Crystal record: Tl2Sc2Bi2S (I4/mmm)

Tl2Sc2Bi2S was modelled from Cs2Sc2Bi2Se (I4/mmm) by replacing Se by S, then replacing Cs by Tl.

Method
The geometry is from r2SCAN+rVV10 (our DFT code, 500 eV cutoff) under symmetry constraints. Values from rVV10 (our DFT code) follow a separate relaxation.

Computing times, on virtual CPUs of a shared AMD EPYC server
Method | k-points | One run
r2SCAN+rVV10 (our DFT code) | 7×7×7 | 47 s on 1 CPU
r2SCAN+rVV10 (VASP) | 7×7×7 | not given
rVV10 (our DFT code) | 7×7×7 | 32 s on 1 CPU
r2SCAN (our DFT code) | 7×7×7 | 43 s on 1 CPU
r2SCAN-L (VASP) | 7×7×7 | not given
HSE06 (our DFT code) | 6×6×6 | 83 s on 6 CPUs
One run is the wall time to compute the 7-atom cell from scratch, at fixed geometry with those k-points, plus any analysis of its bands, orbitals and charges, which differs between methods.

A machine-learned potential finds that this structure, once disturbed, distorts and gains at least 7 meV per atom. The formation energy's elemental references include the S8 molecule. The density of states is a broadened average over interpolated bands, and can be 20% or more from the value at the Fermi level itself.

Structure
data_Tl2Sc2Bi2S
_symmetry_space_group_name_H-M 'I4/mmm'
_symmetry_Int_Tables_number 139
_cell_length_a 4.877
_cell_length_b 4.877
_cell_length_c 17.38
_cell_angle_alpha 90
_cell_angle_beta 90
_cell_angle_gamma 90
loop_
_atom_site_label
_atom_site_fract_x
_atom_site_fract_y
_atom_site_fract_z
Sc1 0 0.5 0
S1 0 0 0
Tl1 0 0 0.1861
Bi1 0 0 0.3848

Stability
At 0 K, rVV10 finds no imaginary vibration at the zone centre.

Properties
Property | r2SCAN+rVV10 | rVV10
Formation energy (eV/atom) | −0.786 | −0.673
Volume per atom (Å³) | 29.53 | 30.51
Density of states at E_F (states/eV per atom) | 0.18 | 0.24
Highest phonon at Γ (cm⁻¹) | n/a | 413

It has no band gap in r2SCAN+rVV10, and the states at the Fermi level are mainly Bi p and Sc d. It has none in HSE06 either.